Computed properties of CoRhAsBi (P3m1)

The starting structure is that of CoAs (P6_3/mmc), with half of the Co replaced by Rh and half of the As replaced by Bi in one ordered arrangement.

Structure relaxed by PBE in the program VASP. Relaxed separately: the machine-learned potential PET-OMat-S.

Computing times, on virtual CPUs of a shared server
Method | k-points | One run
PBE (VASP) | 12×12×7 | 2.1 min on 1 CPU
SCAN (VASP) | 12×12×7 | 13 min on 1 CPU
PET-OMat-S | n/a | under 1 s on 1 CPU
One run is the wall time to compute the 4-atom cell from scratch, at fixed geometry with those k-points, plus any analysis of its bands, orbitals and charges, which differs between methods.

A machine-learned potential finds that this structure, once disturbed, distorts and gains at least 45 meV per atom. The density of states is a broadened average over interpolated bands, and can be 20% or more from the value at the Fermi level itself. The properties listed below are for a state with no moment on Co. The Fermi velocity is from interpolated bands, which at times puts it 10 to 20% too low.

data_CoRhAsBi
_symmetry_space_group_name_H-M 'P3m1'
_symmetry_Int_Tables_number 156
_cell_length_a 3.828
_cell_length_b 3.828
_cell_length_c 5.591
_cell_angle_alpha 90
_cell_angle_beta 90
_cell_angle_gamma 120
loop_
_atom_site_label
_atom_site_fract_x
_atom_site_fract_y
_atom_site_fract_z
Co1 0 0 0.0259
As1 0.3333 0.6667 0.232
Rh1 0 0 0.4748
Bi1 0.6667 0.3333 0.7673

Formation energy (eV/atom): PBE gives −0.073, PET-OMat-S gives −0.070
Volume per atom (Å³): PBE gives 17.74, PET-OMat-S gives 17.76
Bulk modulus (GPa): PET-OMat-S gives 122
Density of states at E_F (states/eV per atom): PBE gives 0.72
Mean Fermi velocity (10⁵ m/s): PBE gives 4.4

It has no band gap in PBE, and the states at the Fermi level are mainly Co d and Rh d.

At 0 K, PET-OMat-S finds it unstable, with imaginary vibration in a supercell of 32 atoms (down to 38i cm⁻¹).